Relaxed structures from a DFT study of O on Sb's site in InSb (F-43m)

They can include metastable forms and reference structures, such as a clean host or a free molecule. Learned potentials proposed many of the starting structures, and made any amorphous part.

A periodic cell (In27OSb26, charge +1), relaxed in r2SCAN+rVV10:
54
Lattice="9.7811 0 -9.7811 0 9.7811 -9.7811 9.7811 9.7811 0" pbc="T T T"
In 16.294 16.314 -19.539
O 11.753 11.048 -18.271
Sb 14.58 14.539 -17.991
Sb 18.069 18.017 -17.962
Sb 11.444 8.23 -14.811
Sb 14.586 11.367 -14.801
Sb 17.948 14.64 -14.692
Sb 14.722 17.884 -14.749
Sb 8.057 11.392 -14.586
Sb 11.458 14.759 -14.568
In 9.841 9.769 -13.078
In 13.057 12.973 -13.056
In 16.329 16.278 -13.073
In 13.099 19.517 -13.13
In 9.791 3.261 -13.027
In 13.024 6.532 -13.033
In 16.307 9.796 -13.042
Sb 8.226 8.098 -11.47
Sb 14.714 14.616 -11.46
Sb 14.672 8.157 -11.413
Sb 4.874 11.326 -11.392
Sb 11.41 11.404 -11.409
Sb 8.153 14.687 -11.375
Sb 11.521 17.959 -11.383
Sb 11.473 4.755 -11.323
Sb 18.063 11.373 -11.323
In 9.836 6.479 -9.803
In 6.614 9.731 -9.839
In 13.033 9.767 -9.783
In 9.785 13.027 -9.771
In 16.31 12.97 -9.799
In 13.081 16.208 -9.818
In 0.4 9.94 -9.606
In 3.087 12.62 -9.604
Sb 4.866 8.177 -8.259
Sb 8.043 4.973 -8.202
Sb 11.409 8.137 -8.158
Sb 8.143 11.404 -8.16
Sb 14.655 11.403 -8.158
Sb 11.415 14.663 -8.156
In 3.088 9.939 -6.918
In 13.057 6.487 -6.578
In 16.327 9.774 -6.586
In 6.442 6.613 -6.491
In 9.805 9.8 -6.544
In 6.505 13.039 -6.531
In 13.03 13.028 -6.523
In 9.782 16.29 -6.522
In 9.402 3.663 -6.143
Sb 4.855 4.904 -4.895
Sb 8.161 8.188 -4.902
Sb 11.417 11.404 -4.883
In 6.438 3.32 -3.175
In 9.753 6.615 -3.178

A periodic cell (In27OSb26, charge -1), relaxed in r2SCAN+rVV10:
54
Lattice="9.7811 0 -9.7811 0 9.7811 -9.7811 9.7811 9.7811 0" pbc="T T T"
In 10.051 10.022 -19.285
In 12.747 12.664 -19.308
Sb 14.569 14.583 -18.054
O 11.383 11.337 -17.95
Sb 17.997 18.007 -17.927
In 12.728 10.018 -16.616
In 10.03 12.674 -16.59
In 9.76 6.517 -16.278
In 6.52 9.772 -16.269
In 16.232 13.063 -16.337
In 13.027 16.211 -16.325
Sb 14.571 11.37 -14.784
Sb 11.297 14.591 -14.777
Sb 11.41 8.229 -14.747
Sb 8.193 11.443 -14.719
Sb 17.91 14.634 -14.675
Sb 14.639 17.886 -14.702
In 13.028 6.55 -13.062
In 13.021 13.065 -13.125
In 9.8 3.298 -12.99
In 3.296 9.775 -13.038
In 9.753 9.775 -13.049
In 16.298 9.847 -13.047
In 16.299 16.297 -13.047
Sb 8.171 8.113 -11.397
Sb 14.674 8.175 -11.424
Sb 11.418 11.42 -11.443
Sb 4.847 11.45 -11.37
Sb 14.666 14.639 -11.435
Sb 8.162 14.685 -11.406
Sb 11.507 4.819 -11.323
Sb 18.012 11.398 -11.329
Sb 11.412 18.012 -11.345
In 6.565 3.297 -9.766
In 9.792 6.449 -9.771
In 16.316 6.552 -9.775
In 6.517 9.777 -9.818
In 13.03 9.788 -9.778
In 9.792 13.028 -9.781
In 13.061 16.303 -9.804
Sb 11.411 8.133 -8.152
Sb 4.819 8.234 -8.159
Sb 8.132 11.417 -8.156
Sb 14.691 11.413 -8.16
Sb 11.409 14.688 -8.155
Sb 8.236 4.817 -8.06
In 6.497 6.552 -6.537
In 9.787 9.789 -6.532
In 13.024 13.015 -6.537
Sb 4.865 4.899 -4.917
Sb 8.138 8.176 -4.892
Sb 11.403 11.412 -4.868
In 6.516 3.295 -3.272
In 9.793 6.556 -3.252

A periodic cell (In27OSb26, charge -3), relaxed in r2SCAN+rVV10:
54
Lattice="9.7811 0 -9.7811 0 9.7811 -9.7811 9.7811 9.7811 0" pbc="T T T"
In 10.213 9.913 -19.149
Sb 14.74 14.672 -17.854
Sb 17.997 17.908 -17.949
O 11.671 12.441 -17.669
In 12.247 10.343 -17.085
In 6.62 9.753 -16.29
In 9.768 6.514 -16.195
In 16.2 12.861 -16.209
In 13.117 16.313 -16.23
Sb 14.386 11.059 -14.96
Sb 11.498 8.293 -14.808
Sb 8.29 11.493 -14.78
Sb 17.928 14.521 -14.647
Sb 11.494 14.673 -14.602
Sb 14.749 17.955 -14.601
In 12.963 6.561 -13.093
In 9.797 9.747 -13.104
In 16.251 9.897 -13.097
In 13.14 12.864 -13.143
In 6.508 12.977 -13.05
In 16.325 16.186 -13.017
In 9.805 16.305 -13.013
In 3.281 9.748 -12.945
In 19.518 12.908 -12.928
Sb 11.376 4.871 -11.399
Sb 14.686 8.122 -11.446
Sb 8.114 8.169 -11.443
Sb 11.413 11.383 -11.411
Sb 14.701 14.522 -11.409
Sb 8.145 14.638 -11.417
Sb 18.087 11.12 -11.261
Sb 4.782 11.49 -11.269
Sb 11.41 17.898 -11.349
In 3.379 6.517 -9.78
In 9.752 6.547 -9.808
In 13.067 9.746 -9.781
In 6.458 9.75 -9.755
In 16.423 12.907 -9.825
In 9.812 13.049 -9.754
In 6.545 16.31 -9.763
In 12.853 3.374 -9.508
Sb 8.162 4.874 -8.18
Sb 11.439 8.108 -8.127
Sb 8.16 11.384 -8.147
Sb 14.707 11.376 -8.13
Sb 11.434 14.703 -8.129
Sb 4.755 8.303 -8.046
In 10.054 3.378 -6.704
In 6.472 6.565 -6.586
In 3.27 3.247 -6.512
In 9.791 9.745 -6.494
Sb 4.899 4.899 -4.88
Sb 8.13 8.123 -4.871
Sb 11.439 11.374 -4.853

A periodic cell (In27OSb26, charge -2, atomic moments summing to 0.6 μB), relaxed in r2SCAN+rVV10:
54
Lattice="9.7811 0 -9.7811 0 9.7811 -9.7811 9.7811 9.7811 0" pbc="T T T"
In 16.323 16.317 -19.54
In 12.797 12.919 -19.327
In 10.291 10.057 -19.056
Sb 17.991 17.997 -17.963
O 11.424 11.873 -17.929
Sb 14.636 14.615 -17.948
In 12.521 10.076 -16.823
In 10.02 12.914 -16.556
In 9.729 6.536 -16.26
In 16.215 12.959 -16.265
In 13.047 16.268 -16.3
In 16.316 19.538 -16.305
Sb 11.436 8.218 -14.751
Sb 14.505 11.205 -14.845
Sb 8.225 11.439 -14.765
Sb 11.397 14.613 -14.714
Sb 17.915 14.581 -14.672
Sb 14.672 17.915 -14.67
In 13.005 6.537 -13.069
In 9.764 9.748 -13.081
In 13.08 12.958 -13.136
In 16.288 16.234 -13.055
In 16.303 9.843 -13.043
In 6.516 13.006 -13.049
In 19.512 12.964 -12.967
In 9.811 16.314 -13.023
In 13.041 19.535 -13.021
Sb 11.412 4.835 -11.385
Sb 8.122 8.131 -11.44
Sb 14.677 8.14 -11.427
Sb 11.396 11.401 -11.439
Sb 14.671 14.579 -11.431
Sb 8.146 14.662 -11.419
Sb 18.09 11.216 -11.251
Sb 4.803 11.439 -11.336
Sb 11.384 17.99 -11.349
In 3.309 6.535 -9.83
In 9.754 6.491 -9.81
In 6.488 9.754 -9.794
In 13.032 9.769 -9.796
In 9.797 13.047 -9.771
In 16.374 12.964 -9.831
Sb 8.179 4.834 -8.152
Sb 11.401 8.12 -8.165
Sb 8.134 11.402 -8.163
Sb 14.669 11.403 -8.16
Sb 11.405 14.72 -8.158
Sb 4.816 8.222 -8.124
In 6.497 6.538 -6.555
In 9.775 9.767 -6.529
In 13.018 13.051 -6.541
Sb 4.887 4.887 -4.895
Sb 8.141 8.139 -4.885
Sb 11.405 11.402 -4.886

A periodic cell (In64OSb63, charge +1), relaxed in r2SCAN+rVV10:
128
Lattice="-13.0415 0 13.0415 0 13.0415 13.0415 -13.0415 13.0415 0" pbc="T T T"
In -6.536 3.269 3.27
In -3.322 6.584 3.299
In -13.044 9.778 3.264
In -6.564 9.828 3.268
In -0.32 3.588 3.579
Sb -11.394 11.529 4.739
Sb -4.929 4.914 4.91
Sb -8.174 8.167 4.881
Sb -14.74 14.646 4.958
In -13.02 6.512 6.519
In -6.557 6.552 6.546
In -9.801 9.848 6.463
In -3.284 9.82 6.547
In -12.998 13.035 6.509
In -9.771 16.254 6.516
In -3.324 3.307 6.585
In -0.04 6.586 6.585
Sb -11.385 8.145 8.146
Sb -14.646 11.399 8.117
Sb -8.164 11.427 8.142
Sb -8.173 4.886 8.162
Sb -4.903 8.168 8.164
Sb -17.969 14.663 8.188
Sb -11.419 14.677 8.165
Sb -14.692 17.956 8.19
In -13.041 3.259 9.791
In -6.562 3.277 9.824
In -9.797 6.464 9.849
In -3.285 6.553 9.819
In -13.027 9.771 9.766
In -6.53 9.796 9.792
In -0.006 9.829 9.827
In -16.268 13.036 9.753
In -9.785 13.044 9.791
In -13.05 16.31 9.795
In -9.774 19.529 9.757
Sb -14.644 8.122 11.394
Sb -8.164 8.147 11.425
Sb -17.876 11.369 11.366
Sb -11.415 11.407 11.409
Sb -4.881 11.427 11.426
Sb -21.208 14.603 11.43
Sb -14.671 14.665 11.411
Sb -8.149 14.675 11.409
Sb -17.942 17.928 11.435
Sb -11.405 17.931 11.411
Sb -14.661 21.209 11.435
Sb -11.389 4.738 11.532
In -12.997 6.512 13.027
In -16.268 9.755 13.033
In -9.789 9.786 13.049
In -19.501 12.993 12.991
In -13.037 13.04 13.04
In -6.532 13.044 13.045
In -16.302 16.288 13.048
In -9.781 16.296 13.041
In -3.256 16.253 13.03
In -6.496 19.529 13.034
In -13.029 19.561 13.046
In -19.629 19.506 13.06
In -16.242 22.891 13.063
In -25.672 13.22 13.228
In -23.003 15.889 13.225
O -24.102 14.319 14.324
Sb -14.741 4.958 14.632
Sb -21.21 11.433 14.6
Sb -17.925 21.187 14.646
Sb -17.97 8.189 14.659
Sb -11.421 8.159 14.68
Sb -14.671 11.41 14.665
Sb -8.15 11.407 14.675
Sb -17.945 14.659 14.661
Sb -11.409 14.668 14.67
Sb -4.906 14.678 14.679
Sb -21.312 17.781 14.653
Sb -14.663 17.922 14.662
Sb -8.151 17.931 14.665
Sb -11.401 21.201 14.663
Sb -14.519 24.571 14.656
In -23.006 13.22 15.894
In -9.769 6.513 16.259
In -13.048 9.796 16.309
In -16.3 13.048 16.289
In -9.78 13.04 16.297
In -3.251 13.037 16.257
In -19.57 16.299 16.302
In -13.037 16.298 16.299
In -16.3 19.554 16.281
In -9.786 19.56 16.291
In -19.548 22.813 16.287
Sb -21.315 14.649 17.782
Sb -17.944 11.436 17.924
Sb -11.405 11.411 17.932
Sb -14.663 14.662 17.924
Sb -8.151 14.666 17.933
Sb -17.917 17.912 17.916
Sb -11.4 17.922 17.925
Sb -21.175 21.164 17.905
Sb -14.659 21.169 17.92
Sb -17.9 24.442 17.905
Sb -14.691 8.189 17.951
Sb -24.416 18.002 18.002
In -9.773 9.756 19.529
In -6.493 13.037 19.529
In -19.627 13.062 19.504
In -19.545 19.541 19.541
In -16.284 22.806 19.542
In -13.026 13.049 19.562
In -16.297 16.279 19.559
In -9.787 16.288 19.565
Sb -21.149 24.412 21.138
Sb -14.662 11.436 21.206
Sb -17.926 14.645 21.189
Sb -11.399 14.66 21.208
Sb -21.178 17.906 21.162
Sb -14.655 17.912 21.179
Sb -24.44 21.232 21.231
Sb -17.909 21.168 21.168
In -19.55 16.287 22.81
In -16.282 19.542 22.804
In -19.538 22.795 22.797
In -22.771 26.037 22.764
In -16.24 13.062 22.89
Sb -17.902 17.906 24.437
Sb -21.153 21.141 24.414
Sb -24.378 24.475 24.474
Sb -14.518 14.649 24.578
In -22.778 22.765 26.041

A periodic cell (In64OSb63, charge -1), relaxed in r2SCAN+rVV10:
128
Lattice="-13.0415 0 13.0415 0 13.0415 13.0415 -13.0415 13.0415 0" pbc="T T T"
In -6.513 3.255 3.257
In -13.058 9.798 3.277
In -16.283 13.028 3.284
Sb -11.396 11.498 4.802
Sb -14.595 14.696 4.813
Sb -4.888 4.895 4.889
Sb -8.159 8.172 4.88
In -9.785 3.254 6.53
In -13.039 6.517 6.536
In -6.524 6.538 6.516
In -9.801 9.832 6.478
In -13.062 13.029 6.497
In -16.267 16.293 6.485
Sb -8.155 11.429 8.136
Sb -11.416 14.672 8.121
Sb -14.67 17.934 8.148
Sb -8.151 4.894 8.152
Sb -11.39 8.149 8.151
Sb -4.889 8.168 8.15
Sb -14.668 11.395 8.153
Sb -17.933 14.678 8.151
In -13.036 3.267 9.828
In -9.793 6.479 9.826
In -3.255 6.537 9.785
In -13.038 9.76 9.788
In -6.52 9.803 9.781
In -22.802 13.028 9.804
In -16.304 13.033 9.776
In -9.794 13.054 9.769
In -19.597 16.294 9.816
In -13.036 16.294 9.771
Sb -14.658 8.121 11.424
Sb -8.151 8.153 11.409
Sb -17.928 11.394 11.412
Sb -11.409 11.409 11.408
Sb -4.877 11.429 11.417
Sb -14.672 14.669 11.407
Sb -8.15 14.669 11.409
Sb -17.932 17.934 11.412
Sb -11.413 17.933 11.409
Sb -14.66 21.211 11.422
Sb -11.366 4.789 11.509
Sb -21.27 14.697 11.488
In -16.259 3.267 13.048
In -19.55 6.519 13.043
In -13.038 6.463 13.046
In -22.81 9.799 13.025
In -16.295 9.76 13.045
In -9.789 9.772 13.049
In -19.584 13.028 13.018
In -13.043 13.037 13.039
In -16.308 16.294 13.045
In -9.778 16.304 13.039
In -19.61 19.518 13.05
In -6.51 13.056 13.055
In -13.031 19.571 13.051
In -16.261 22.871 13.061
In -25.796 13.301 13.333
In -23.124 15.958 13.336
Sb -21.293 17.827 14.621
Sb -17.936 21.188 14.649
Sb -14.576 4.79 14.717
Sb -11.412 8.124 14.67
Sb -17.934 8.15 14.691
Sb -14.673 11.409 14.672
Sb -8.149 11.41 14.669
Sb -21.282 11.499 14.683
O -24.462 14.6 14.665
Sb -17.959 14.67 14.662
Sb -11.411 14.672 14.671
Sb -4.863 14.673 14.68
Sb -14.672 17.932 14.669
Sb -8.149 17.934 14.674
Sb -11.411 21.219 14.673
Sb -14.589 24.537 14.659
In -23.121 13.304 16
In -25.791 15.961 16
In -16.258 6.481 16.288
In -19.607 9.835 16.279
In -13.034 9.772 16.294
In -9.78 13.039 16.304
In -16.311 13.054 16.288
In -19.61 16.305 16.291
In -13.043 16.304 16.305
In -22.831 19.501 16.295
In -16.318 19.557 16.297
In -9.788 19.571 16.295
In -19.572 22.8 16.297
Sb -21.301 14.639 17.821
Sb -24.505 17.827 17.831
Sb -14.673 8.153 17.93
Sb -17.945 11.428 17.923
Sb -11.413 11.41 17.933
Sb -14.673 14.669 17.933
Sb -8.148 14.671 17.934
Sb -17.945 17.912 17.919
Sb -11.408 17.933 17.934
Sb -21.209 21.16 17.916
Sb -14.675 21.176 17.932
Sb -17.938 24.434 17.931
In -19.615 13.074 19.506
In -22.83 16.307 19.511
In -26.073 19.52 19.514
In -16.3 9.804 19.56
In -13.027 13.056 19.574
In -16.309 16.297 19.566
In -19.569 19.546 19.554
In -22.828 22.8 19.554
In -16.306 22.807 19.566
In -19.56 26.074 19.566
Sb -14.666 11.429 21.205
Sb -17.935 14.655 21.19
Sb -11.404 14.673 21.221
Sb -21.204 17.913 21.177
Sb -14.662 17.912 21.202
Sb -24.476 21.189 21.19
Sb -17.932 21.166 21.192
Sb -21.196 24.435 21.189
In -19.559 16.299 22.815
In -16.296 19.544 22.829
In -22.828 19.557 22.804
In -19.559 22.806 22.818
In -16.253 13.075 22.87
In -26.063 22.873 22.864
Sb -21.195 21.178 24.448
Sb -17.924 17.914 24.462
Sb -24.47 24.539 24.54
Sb -14.57 14.642 24.556

A periodic cell (In27OSb26, charge +1), relaxed in r2SCAN+rVV10:
54
Lattice="9.7811 0 -9.7811 0 9.7811 -9.7811 9.7811 9.7811 0" pbc="T T T"
In 10.021 10.097 -19.331
In 12.745 12.786 -19.323
O 11.296 11.514 -18.059
Sb 14.587 14.606 -17.95
Sb 18.019 18.039 -17.935
In 9.997 12.787 -16.624
In 13.003 9.841 -16.347
In 16.314 13.081 -16.325
In 13.022 16.281 -16.299
Sb 8.21 11.409 -14.77
Sb 11.354 14.602 -14.766
Sb 11.387 8.161 -14.691
Sb 14.66 11.484 -14.684
Sb 17.924 14.706 -14.685
Sb 14.652 17.932 -14.696
In 9.786 3.308 -13.065
In 12.999 13.084 -13.051
In 16.288 16.33 -13.062
In 9.767 9.799 -13.049
In 16.333 9.797 -13.011
In 6.532 13.051 -13.039
Sb 11.415 4.843 -11.355
Sb 8.135 8.166 -11.434
Sb 14.67 8.194 -11.388
Sb 11.404 11.419 -11.423
Sb 18 11.485 -11.352
Sb 8.158 14.679 -11.396
Sb 14.653 14.7 -11.444
Sb 4.812 11.418 -11.345
Sb 11.412 18.032 -11.338
In 9.771 6.538 -9.812
In 16.299 6.542 -9.777
In 6.536 9.808 -9.797
In 13.011 9.805 -9.764
In 9.787 13.035 -9.778
In 16.267 13.08 -9.8
In 13.019 16.3 -9.801
Sb 8.2 4.846 -8.184
Sb 11.404 8.143 -8.158
Sb 4.873 8.171 -8.196
Sb 14.669 11.425 -8.167
Sb 11.413 14.668 -8.159
Sb 8.151 11.42 -8.146
In 9.776 16.303 -6.552
In 6.558 6.521 -6.497
In 9.813 9.809 -6.538
In 16.282 9.782 -6.532
In 13.037 13.036 -6.53
Sb 4.893 4.885 -4.902
Sb 8.169 8.195 -4.901
Sb 11.415 11.426 -4.884
In 3.27 0.001 -3.268
In 9.763 6.548 -3.254
In 3.31 6.516 -3.228

A periodic cell (In27OSb26, charge +1), relaxed in HSE06:
54
Lattice="9.7811 0 -9.7811 0 9.7811 -9.7811 9.7811 9.7811 0" pbc="T T T"
O 11.768 11.037 -18.29
Sb 14.582 14.541 -17.976
Sb 18.068 18.017 -17.954
Sb 11.435 8.232 -14.812
Sb 14.584 11.373 -14.8
Sb 17.949 14.638 -14.693
Sb 14.724 17.884 -14.745
Sb 8.061 11.393 -14.588
Sb 11.454 14.757 -14.573
In 9.835 9.774 -13.076
In 13.055 12.978 -13.057
In 16.33 16.276 -13.074
In 13.099 19.515 -13.13
In 13.022 6.535 -13.032
In 16.305 9.797 -13.042
Sb 8.221 8.098 -11.471
Sb 14.716 14.613 -11.461
Sb 14.671 8.161 -11.411
Sb 4.877 11.321 -11.396
Sb 11.41 11.404 -11.41
Sb 8.152 14.686 -11.376
Sb 11.521 17.956 -11.385
Sb 11.457 4.757 -11.325
Sb 18.06 11.376 -11.323
In 9.832 6.487 -9.8
In 16.294 6.534 -9.759
In 6.613 9.73 -9.839
In 13.033 9.77 -9.782
In 9.784 13.028 -9.773
In 16.312 12.976 -9.796
In 13.084 16.209 -9.821
In 0.402 9.939 -9.611
In 3.092 12.62 -9.61
Sb 4.867 8.173 -8.259
Sb 8.049 4.972 -8.197
Sb 11.408 8.14 -8.156
Sb 8.145 11.399 -8.164
Sb 14.659 11.403 -8.157
Sb 11.419 14.661 -8.161
In 3.091 9.939 -6.925
In 13.054 6.493 -6.573
In 16.328 9.778 -6.579
In 6.438 6.614 -6.489
In 9.799 9.798 -6.538
In 6.509 13.034 -6.531
In 13.032 13.03 -6.522
In 9.784 16.286 -6.524
In 9.4 3.663 -6.14
Sb 4.855 4.904 -4.891
Sb 8.158 8.183 -4.897
Sb 11.421 11.399 -4.886
In 0.009 3.256 -3.251
In 6.438 3.318 -3.175
In 9.752 6.616 -3.175

A periodic cell (In27OSb26, charge -1), relaxed in HSE06:
54
Lattice="9.7811 0 -9.7811 0 9.7811 -9.7811 9.7811 9.7811 0" pbc="T T T"
In 10.05 10.022 -19.287
In 12.747 12.671 -19.302
Sb 14.576 14.588 -18.032
O 11.386 11.329 -17.95
Sb 17.995 18.005 -17.927
In 12.736 10.021 -16.609
In 10.036 12.678 -16.593
In 6.519 9.774 -16.273
In 16.243 13.06 -16.333
In 13.027 16.226 -16.322
In 19.543 16.3 -16.284
Sb 14.578 11.381 -14.774
Sb 11.316 14.592 -14.771
Sb 11.405 8.226 -14.745
Sb 8.193 11.436 -14.722
Sb 17.915 14.639 -14.677
Sb 14.646 17.891 -14.697
In 13.028 6.548 -13.06
In 13.02 13.062 -13.111
In 9.795 3.291 -12.998
In 3.291 9.774 -13.039
In 9.752 9.775 -13.05
In 16.298 9.838 -13.048
In 16.298 16.294 -13.048
Sb 8.164 8.115 -11.404
Sb 14.672 8.174 -11.423
Sb 4.844 11.439 -11.369
Sb 11.411 11.415 -11.437
Sb 14.666 14.643 -11.431
Sb 8.159 14.686 -11.41
Sb 11.488 4.82 -11.33
Sb 18.009 11.399 -11.332
Sb 11.412 18.008 -11.346
In 6.559 3.29 -9.769
In 9.789 6.461 -9.775
In 16.313 6.549 -9.776
In 6.517 9.777 -9.816
In 13.03 9.79 -9.779
In 9.788 13.033 -9.784
In 13.058 16.303 -9.803
Sb 11.41 8.138 -8.155
Sb 4.819 8.23 -8.164
Sb 8.136 11.414 -8.159
Sb 14.685 11.412 -8.156
Sb 11.408 14.684 -8.156
Sb 8.23 4.819 -8.079
In 6.5 6.55 -6.538
In 9.787 9.791 -6.532
In 13.028 13.025 -6.533
Sb 4.873 4.902 -4.91
Sb 8.141 8.174 -4.894
Sb 11.406 11.412 -4.874
In 6.517 3.286 -3.269
In 9.792 6.552 -3.255

A periodic cell (In27OSb26, net moment 1 μB), relaxed in HSE06:
54
Lattice="9.7811 0 -9.7811 0 9.7811 -9.7811 9.7811 9.7811 0" pbc="T T T"
In 10.044 10.02 -19.297
In 12.77 12.715 -19.311
Sb 14.588 14.595 -17.991
O 11.394 11.345 -17.946
Sb 18 18.002 -17.921
In 12.756 10.019 -16.59
In 10.026 12.717 -16.579
In 16.265 13.054 -16.323
In 13.026 16.25 -16.317
In 19.547 16.287 -16.291
In 16.29 19.55 -16.287
Sb 11.396 8.219 -14.752
Sb 14.583 11.402 -14.765
Sb 11.346 14.597 -14.76
Sb 8.196 11.414 -14.732
Sb 17.919 14.648 -14.675
Sb 14.652 17.899 -14.69
In 13.047 6.544 -13.054
In 13.021 13.055 -13.088
In 9.792 3.279 -13.018
In 3.28 9.769 -13.048
In 9.758 9.769 -13.048
In 16.298 9.806 -13.048
In 16.297 16.292 -13.049
Sb 8.156 8.122 -11.411
Sb 14.661 8.179 -11.412
Sb 4.836 11.415 -11.363
Sb 11.404 11.414 -11.438
Sb 14.666 14.649 -11.431
Sb 8.157 14.679 -11.406
Sb 11.458 4.82 -11.342
Sb 18.008 11.412 -11.336
Sb 11.419 18.003 -11.343
In 6.539 3.277 -9.778
In 9.787 6.478 -9.783
In 16.304 6.544 -9.791
In 6.524 9.771 -9.805
In 13.021 9.798 -9.775
In 9.786 13.029 -9.782
In 13.052 16.289 -9.801
Sb 11.407 8.138 -8.157
Sb 4.813 8.222 -8.172
Sb 8.134 11.414 -8.159
Sb 14.681 11.412 -8.157
Sb 11.407 14.678 -8.158
Sb 8.219 4.819 -8.117
In 6.51 6.543 -6.524
In 9.793 9.798 -6.539
In 13.029 13.027 -6.534
Sb 4.874 4.896 -4.911
Sb 8.151 8.178 -4.905
Sb 11.41 11.412 -4.878
In 6.516 3.288 -3.267
In 9.77 6.545 -3.26

A periodic cell (In27OSb26, charge -3), relaxed in HSE06:
54
Lattice="9.7811 0 -9.7811 0 9.7811 -9.7811 9.7811 9.7811 0" pbc="T T T"
In 16.32 16.312 -19.551
In 10.199 9.897 -19.16
Sb 14.744 14.678 -17.853
Sb 17.986 17.899 -17.942
O 11.673 12.451 -17.668
In 12.251 10.354 -17.082
In 6.616 9.752 -16.29
In 9.773 6.517 -16.192
In 16.198 12.868 -16.202
In 13.115 16.314 -16.23
Sb 14.397 11.062 -14.949
Sb 11.509 8.286 -14.804
Sb 8.29 11.484 -14.774
Sb 17.929 14.53 -14.65
Sb 11.495 14.679 -14.597
Sb 14.749 17.953 -14.601
In 12.963 6.558 -13.089
In 9.804 9.735 -13.106
In 16.249 9.898 -13.097
In 13.146 12.869 -13.144
In 6.508 12.983 -13.052
In 16.326 16.19 -13.017
In 9.797 16.308 -13.02
In 3.28 9.748 -12.948
In 19.513 12.912 -12.929
Sb 14.682 8.126 -11.45
Sb 11.378 4.867 -11.396
Sb 8.119 8.168 -11.439
Sb 11.418 11.383 -11.42
Sb 14.696 14.53 -11.411
Sb 8.147 14.64 -11.415
Sb 11.416 17.889 -11.358
Sb 18.077 11.126 -11.268
Sb 4.789 11.482 -11.268
In 3.381 6.518 -9.778
In 9.754 6.54 -9.806
In 13.068 9.747 -9.785
In 16.42 12.912 -9.83
In 9.813 13.041 -9.754
In 6.458 9.738 -9.749
In 12.854 3.376 -9.498
Sb 8.166 4.868 -8.178
Sb 11.436 8.112 -8.13
Sb 8.15 11.385 -8.143
Sb 14.709 11.378 -8.135
Sb 11.435 14.699 -8.128
Sb 4.759 8.295 -8.039
In 10.064 3.379 -6.703
In 6.474 6.561 -6.589
In 3.271 3.246 -6.512
In 9.786 9.746 -6.494
Sb 4.896 4.902 -4.883
Sb 8.121 8.127 -4.876
Sb 11.433 11.377 -4.851

A periodic cell (In27OSb26, charge -2, net moment 1 μB), relaxed in HSE06:
54
Lattice="9.7811 0 -9.7811 0 9.7811 -9.7811 9.7811 9.7811 0" pbc="T T T"
In 10.29 10.027 -19.056
Sb 17.998 17.935 -17.962
O 11.401 12.146 -17.937
Sb 14.658 14.648 -17.895
In 12.458 10.064 -16.886
In 6.6 9.748 -16.305
In 13.09 16.332 -16.254
In 19.524 16.263 -16.263
In 16.212 12.931 -16.246
Sb 14.483 11.171 -14.866
Sb 11.44 8.173 -14.764
Sb 8.283 11.472 -14.807
Sb 17.908 14.563 -14.665
Sb 11.449 14.652 -14.682
Sb 14.723 17.963 -14.627
In 9.789 9.75 -13.124
In 16.283 9.832 -13.062
In 13.104 12.933 -13.136
In 3.261 9.746 -12.969
In 19.497 12.94 -12.968
In 6.515 12.97 -13.049
In 16.313 16.23 -13.036
In 9.797 16.3 -13.033
Sb 8.114 8.188 -11.454
Sb 11.361 4.872 -11.41
Sb 14.671 8.12 -11.435
Sb 11.411 11.383 -11.448
Sb 8.138 14.64 -11.426
Sb 14.682 14.567 -11.439
Sb 11.384 17.936 -11.35
Sb 18.077 11.187 -11.266
Sb 4.755 11.472 -11.282
In 9.744 6.56 -9.82
In 6.441 9.748 -9.78
In 13.051 9.764 -9.793
In 16.375 12.94 -9.849
In 9.779 13.008 -9.789
In 6.53 16.297 -9.765
In 13.079 16.265 -9.824
In 12.748 3.286 -9.503
Sb 8.153 4.873 -8.204
Sb 8.117 11.382 -8.159
Sb 14.705 11.378 -8.152
Sb 11.406 14.654 -8.159
Sb 11.416 8.135 -8.145
Sb 4.8 8.177 -8.126
In 10.057 3.292 -6.81
In 6.484 6.514 -6.557
In 9.767 9.766 -6.513
In 13.031 12.998 -6.534
Sb 4.886 4.85 -4.897
Sb 8.127 8.12 -4.893
Sb 11.411 11.378 -4.859
In 3.226 6.513 -3.297

A periodic cell (In27OSb26, charge +1), relaxed in DD-RSH-CAM:
54
Lattice="9.7811 0 -9.7811 0 9.7811 -9.7811 9.7811 9.7811 0" pbc="T T T"
In 16.292 16.32 -19.531
O 11.777 11.025 -18.305
Sb 14.572 14.534 -17.988
Sb 18.081 18.026 -17.96
Sb 11.44 8.242 -14.825
Sb 14.575 11.364 -14.811
Sb 17.954 14.631 -14.698
Sb 14.729 17.879 -14.749
Sb 8.062 11.394 -14.588
Sb 11.456 14.76 -14.571
In 9.837 9.775 -13.08
In 13.055 12.977 -13.061
In 16.335 16.27 -13.079
In 13.105 19.512 -13.132
In 13.011 6.541 -13.03
In 16.3 9.799 -13.04
Sb 8.226 8.094 -11.475
Sb 14.722 14.607 -11.465
Sb 14.665 8.16 -11.405
Sb 4.872 11.326 -11.391
Sb 11.409 11.405 -11.409
Sb 8.149 14.686 -11.368
Sb 11.522 17.959 -11.382
Sb 11.466 4.751 -11.316
Sb 18.069 11.368 -11.317
In 9.836 6.487 -9.797
In 6.616 9.727 -9.845
In 13.033 9.774 -9.778
In 9.783 13.028 -9.77
In 16.319 12.976 -9.795
In 13.089 16.203 -9.826
In 0.426 9.958 -9.594
In 3.069 12.599 -9.592
Sb 4.864 8.176 -8.259
Sb 8.048 4.976 -8.196
Sb 11.407 8.144 -8.153
Sb 8.14 11.398 -8.163
Sb 14.661 11.405 -8.154
Sb 11.421 14.66 -8.162
In 3.07 9.959 -6.953
In 13.054 6.491 -6.578
In 16.334 9.778 -6.58
In 6.429 6.617 -6.481
In 9.793 9.801 -6.534
In 6.502 13.035 -6.534
In 13.03 13.03 -6.521
In 9.786 16.287 -6.527
In 9.411 3.655 -6.149
Sb 4.846 4.905 -4.887
Sb 8.156 8.184 -4.895
Sb 11.422 11.398 -4.882
In 0.013 3.256 -3.246
In 6.433 3.324 -3.171
In 9.746 6.618 -3.166
